SrZn2Si2 (P-3m1)

SrZn2Si2 was derived from SrAl2Si2 (P-3m1) by replacing Al by Zn.

PBE: plane-wave DFT (GPAW), gave the structure
PET-OMat-S: machine-learned potential, relaxed for itself
optB86b-vdW: plane-wave DFT (VASP), relaxed for itself

Computing times, on virtual CPUs of a shared server
Method | k-points | One run
PBE (GPAW) | 10×10×5 | 83 s on 2 CPUs
optB86b-vdW (VASP) | 10×10×5 | not given
r2SCAN (VASP) | 10×10×5 | not given
PET-OMat-S | n/a | under 1 s on 1 CPU
One run is the wall time to compute the 5-atom cell from scratch, at fixed geometry with those k-points, plus any analysis of its bands, orbitals and charges, which differs between methods.

A machine-learned potential finds that this structure, once disturbed, distorts and gains at least 149 meV per atom. The density of states is a broadened average over interpolated bands, and can be 20% or more from the value at the Fermi level itself.

The crystal is trigonal (P-3m1). Its primitive cell in POSCAR format:
SrZn2Si2
1.0
4.2503 0 0
-2.1251 3.6809 0
0 0 7.1227
Zn Si Sr
2 2 1
Direct
0.6667 0.3333 0.3453
0.3333 0.6667 0.6547
0.6667 0.3333 0.7029
0.3333 0.6667 0.2971
0 0 0

Formation energy (eV/atom): PBE gives −0.075, PET-OMat-S gives −0.086, optB86b-vdW gives −0.097
Volume per atom (Å³): PBE gives 22.29, PET-OMat-S gives 22.23, optB86b-vdW gives 21.74
Density of states at E_F (states/eV per atom): PBE gives 0.59, optB86b-vdW gives 0.55

It has no band gap in PBE. Local-orbital PBE in the program SIESTA has no result, as its relaxation didn't settle in 14 steps.

At 0 K, PET-OMat-S finds it unstable against strain.